Relaxed structures: In5GaP6

In In5GaP6, every P atom was replaced by As or Sb. Each began in the structure of In5GaP6, and the atoms and the lattice relaxed within its symmetry.

In5GaP6 (P31m), relaxed in r2SCAN:
{"group": "P31m", "cell": {"a": 7.124, "c": 6.758}, "sites": [["Ga", "1a", 0, 0, 0.499], ["In", "2b", "1/3", "2/3", 0.5003], ["In", "3c", 0, 0.327, 0.0008], ["P", "1a", 0, 0, 0.8514], ["P", "2b", "1/3", "2/3", 0.8785], ["P", "3c", 0, 0.3147, 0.3799]]}

In5GaP6 (P31m), relaxed in PBEsol:
{"group": "P31m", "cell": {"a": 7.092, "c": 6.725}, "sites": [["Ga", "1a", 0, 0, 0.4989], ["In", "2b", "1/3", "2/3", 0.5001], ["In", "3c", 0, 0.3272, 0.0009], ["P", "1a", 0, 0, 0.8518], ["P", "2b", "1/3", "2/3", 0.8784], ["P", "3c", 0, 0.3151, 0.3799]]}

In5GaAs6 (P31m), relaxed in PBEsol:
{"group": "P31m", "cell": {"a": 7.348, "c": 6.976}, "sites": [["As", "1a", 0, 0, 0.8528], ["As", "2b", "1/3", "2/3", 0.8781], ["As", "3c", 0, 0.3161, 0.3796], ["Ga", "1a", 0, 0, 0.4989], ["In", "2b", "1/3", "2/3", 0.5002], ["In", "3c", 0, 0.3274, 0.001]]}

In5GaSb6 (P31m), relaxed in PBEsol:
{"group": "P31m", "cell": {"a": 7.876, "c": 7.487}, "sites": [["Ga", "1a", 0, 0, 0.499], ["In", "2b", "1/3", "2/3", 0.5003], ["In", "3c", 0, 0.328, 0.0012], ["Sb", "1a", 0, 0, 0.8549], ["Sb", "2b", "1/3", "2/3", 0.8777], ["Sb", "3c", 0, 0.3179, 0.3789]]}

In5GaAs6 (P31m), held on the lattice of In5GaP6, relaxed in r2SCAN:
{"group": "P31m", "cell": {"a": 7.125, "c": 6.758}, "sites": [["As", "1a", 0, 0, 0.8511], ["As", "2b", "1/3", "2/3", 0.8779], ["As", "3c", 0, 0.3153, 0.38], ["Ga", "1a", 0, 0, 0.4989], ["In", "2b", "1/3", "2/3", 0.4995], ["In", "3c", 0, 0.3269, 0.0017]]}

In5GaAs6 (P31m), held on the lattice of In5GaP6, relaxed in PBEsol:
{"group": "P31m", "cell": {"a": 7.092, "c": 6.725}, "sites": [["As", "1a", 0, 0, 0.8513], ["As", "2b", "1/3", "2/3", 0.8779], ["As", "3c", 0, 0.3156, 0.3801], ["Ga", "1a", 0, 0, 0.4987], ["In", "2b", "1/3", "2/3", 0.4993], ["In", "3c", 0, 0.327, 0.0018]]}
